Relaxed structures: MnSe

In MnSe, every Se atom was replaced by S or Te. Each began in the structure of MnSe, and the atoms and the lattice relaxed within its symmetry.

MnSe (P63/mmc), spin-polarized, relaxed in LDA (CP2K):
{"group": "P6_3/mmc", "cell": {"a": 3.663, "c": 5.951}, "sites": [["Mn", "2a", 0, 0, 0], ["Se", "2d", "1/3", "2/3", 0.75]]}

MnS (P63/mmc), spin-polarized, relaxed in PBEsol (VASP):
{"group": "P6_3/mmc", "cell": {"a": 3.31, "c": 5.693}, "sites": [["Mn", "2a", 0, 0, 0], ["S", "2d", "1/3", "2/3", 0.75]]}

MnS (P63/mmc), spin-polarized, relaxed in LDA (CP2K):
{"group": "P6_3/mmc", "cell": {"a": 3.301, "c": 5.616}, "sites": [["Mn", "2a", 0, 0, 0], ["S", "2d", "1/3", "2/3", 0.75]]}

MnTe (P63/mmc), spin-polarized, relaxed in PBEsol (VASP):
{"group": "P6_3/mmc", "cell": {"a": 3.989, "c": 6.238}, "sites": [["Mn", "2a", 0, 0, 0], ["Te", "2d", "1/3", "2/3", 0.75]]}

MnTe (P63/mmc), spin-polarized, relaxed in LDA (CP2K):
{"group": "P6_3/mmc", "cell": {"a": 3.992, "c": 6.222}, "sites": [["Mn", "2a", 0, 0, 0], ["Te", "2d", "1/3", "2/3", 0.75]]}

MnS (P63/mmc), held on the lattice of MnSe, spin-polarized, relaxed in PBEsol (VASP):
{"group": "P6_3/mmc", "cell": {"a": 3.678, "c": 6.046}, "sites": [["Mn", "2a", 0, 0, 0], ["S", "2d", "1/3", "2/3", 0.75]]}

MnS (P63/mmc), held on the lattice of MnSe, spin-polarized, relaxed in LDA (CP2K):
{"group": "P6_3/mmc", "cell": {"a": 3.663, "c": 5.952}, "sites": [["Mn", "2a", 0, 0, 0], ["S", "2d", "1/3", "2/3", 0.75]]}
